Relaxed structures: HfZrO4

Biaxial strain was applied to HfZrO4 in the (100) plane. Positive strain is tensile. Indices refer to the conventional cell of the ordered crystal (Pc). The atoms and the rest of the lattice relaxed, so that the only stress is the imposed one.

HfZrO4 (Pc), -1.5% biaxial strain in the (100) plane, relaxed in PBE (VASP):
{"group": "Pc", "cell": {"a": 5.224, "b": 5.138, "c": 5.272, "beta": 99.69}, "sites": [["Hf", "2a", 0.2763, 0.2912, 0.7064], ["O", "2a", 0.0701, 0.4195, 0.3456], ["O", "2a", 0.4481, 0.0059, 0.979], ["O", "2a", 0.5468, 0.493, 0.019], ["O", "2a", 0.9331, 0.0844, 0.6588], ["Zr", "2a", 0.7256, 0.2092, 0.2911]]}

HfZrO4 (Pc), -0.75% biaxial strain in the (100) plane, relaxed in PBE (VASP):
{"group": "Pc", "cell": {"a": 5.196, "b": 5.177, "c": 5.312, "beta": 99.68}, "sites": [["Hf", "2a", 0.2765, 0.2922, 0.7071], ["O", "2a", 0.0686, 0.4227, 0.349], ["O", "2a", 0.4478, 0.006, 0.9774], ["O", "2a", 0.5473, 0.4928, 0.0206], ["O", "2a", 0.9345, 0.0814, 0.6554], ["Zr", "2a", 0.7253, 0.2082, 0.2905]]}

HfZrO4 (Pc), +0.75% biaxial strain in the (100) plane, relaxed in PBE (VASP):
{"group": "Pc", "cell": {"a": 5.138, "b": 5.256, "c": 5.392, "beta": 99.65}, "sites": [["Hf", "2a", 0.2767, 0.2945, 0.7086], ["O", "2a", 0.0675, 0.4248, 0.3524], ["O", "2a", 0.4474, 0.0071, 0.9738], ["O", "2a", 0.5481, 0.4921, 0.0243], ["O", "2a", 0.9356, 0.0794, 0.6518], ["Zr", "2a", 0.7247, 0.206, 0.2891]]}

HfZrO4 (Pc), +1.5% biaxial strain in the (100) plane, relaxed in PBE (VASP):
{"group": "Pc", "cell": {"a": 5.11, "b": 5.295, "c": 5.432, "beta": 99.66}, "sites": [["Hf", "2a", 0.2768, 0.296, 0.7095], ["O", "2a", 0.0671, 0.4251, 0.3535], ["O", "2a", 0.4474, 0.008, 0.9716], ["O", "2a", 0.5482, 0.4915, 0.0265], ["O", "2a", 0.9359, 0.0792, 0.6506], ["Zr", "2a", 0.7245, 0.2045, 0.2882]]}

HfZrO4 (Pc), +1.5% biaxial strain in the (100) plane, other dimensions held, relaxed in PBE (VASP):
{"group": "Pc", "cell": {"a": 5.169, "b": 5.295, "c": 5.432, "beta": 99.8}, "sites": [["Hf", "2a", 0.2757, 0.2963, 0.7094], ["O", "2a", 0.0659, 0.4271, 0.3551], ["O", "2a", 0.45, 0.0076, 0.9704], ["O", "2a", 0.5457, 0.4921, 0.0278], ["O", "2a", 0.9374, 0.0771, 0.6489], ["Zr", "2a", 0.7254, 0.2044, 0.2884]]}
